Relaxed structures: TlInTe2

The amount of Sn in TlInTe2 was varied, by putting it in place of one In atom in cells of 32 and 16 atoms. In each cell the atoms and the lattice relaxed.

Sn substituting for In in TlInTe2 (I4/mcm), 12.5% Sn, relaxed in r2SCAN (VASP):
{"group": "I-4m2", "cell": {"a": 12.227, "c": 14.616}, "sites": [["In", "2a", 0, 0, 0], ["In", "2b", 0, 0, 0.5], ["In", "2d", 0, 0.5, 0.75], ["In", "4e", 0, 0, 0.2502], ["In", "4f", 0, 0.5, 0.5012], ["Sn", "2c", 0, 0.5, 0.25], ["Te", "8i", 0, 0.1775, 0.8757], ["Te", "8i", 0, 0.1777, 0.3753], ["Te", "8i", 0, 0.3189, 0.1202], ["Te", "8i", 0, 0.3222, 0.6253], ["Tl", "8g", 0.2497, 0.2497, 0.5], ["Tl", "8h", 0.2487, 0.2513, 0.75]]}

Sn substituting for In in TlInTe2 (I4/mcm), 12.5% Sn, relaxed in PBEsol (GPAW):
{"group": "I-4m2", "cell": {"a": 11.809, "c": 14.29}, "sites": [["In", "2a", 0, 0, 0], ["In", "2b", 0, 0, 0.5], ["In", "2d", 0, 0.5, 0.75], ["In", "4e", 0, 0, 0.2502], ["In", "4f", 0, 0.5, 0.5014], ["Sn", "2c", 0, 0.5, 0.25], ["Te", "8i", 0, 0.1855, 0.876], ["Te", "8i", 0, 0.1858, 0.3756], ["Te", "8i", 0, 0.3114, 0.1205], ["Te", "8i", 0, 0.314, 0.6251], ["Tl", "8g", 0.2492, 0.2492, 0.5], ["Tl", "8h", 0.2492, 0.2508, 0.75]]}

Sn substituting for In in TlInTe2 (I4/mcm), 12.5% Sn, relaxed in LDA (CP2K):
{"group": "I-4m2", "cell": {"a": 11.789, "c": 14.248}, "sites": [["In", "2a", 0, 0, 0], ["In", "2b", 0, 0, 0.5], ["In", "2d", 0, 0.5, 0.75], ["In", "4e", 0, 0, 0.2502], ["In", "4f", 0, 0.5, 0.5014], ["Sn", "2c", 0, 0.5, 0.25], ["Te", "8i", 0, 0.1852, 0.876], ["Te", "8i", 0, 0.1855, 0.3756], ["Te", "8i", 0, 0.3124, 0.1213], ["Te", "8i", 0, 0.3143, 0.625], ["Tl", "8g", 0.2489, 0.2489, 0.5], ["Tl", "8h", 0.2492, 0.2508, 0.75]]}

Sn substituting for In in TlInTe2 (I4/mcm), 25% Sn, relaxed in r2SCAN (VASP):
{"group": "P-42m", "cell": {"a": 8.631, "c": 7.337}, "sites": [["In", "1a", 0, 0, 0], ["In", "1c", 0, 0, 0.5], ["In", "1d", 0.5, 0.5, 0], ["Sn", "1b", 0.5, 0.5, 0.5], ["Te", "4n", 0.1779, 0.1779, 0.2489], ["Te", "4n", 0.3181, 0.3181, 0.7603], ["Tl", "2e", 0, 0.5, 0], ["Tl", "2f", 0, 0.5, 0.5]]}

Sn substituting for In in TlInTe2 (I4/mcm), 25% Sn, relaxed in PBEsol (GPAW):
{"group": "P-42m", "cell": {"a": 8.341, "c": 7.173}, "sites": [["In", "1a", 0, 0, 0], ["In", "1c", 0, 0, 0.5], ["In", "1d", 0.5, 0.5, 0], ["Sn", "1b", 0.5, 0.5, 0.5], ["Te", "4n", 0.186, 0.186, 0.2484], ["Te", "4n", 0.3105, 0.3105, 0.7599], ["Tl", "2e", 0, 0.5, 0], ["Tl", "2f", 0, 0.5, 0.5]]}

Sn substituting for In in TlInTe2 (I4/mcm), 25% Sn, relaxed in LDA (CP2K):
{"group": "P-42m", "cell": {"a": 8.326, "c": 7.147}, "sites": [["In", "1a", 0, 0, 0], ["In", "1c", 0, 0, 0.5], ["In", "1d", 0.5, 0.5, 0], ["Sn", "1b", 0.5, 0.5, 0.5], ["Te", "4n", 0.1857, 0.1857, 0.2484], ["Te", "4n", 0.3112, 0.3112, 0.7588], ["Tl", "2e", 0, 0.5, 0], ["Tl", "2f", 0, 0.5, 0.5]]}
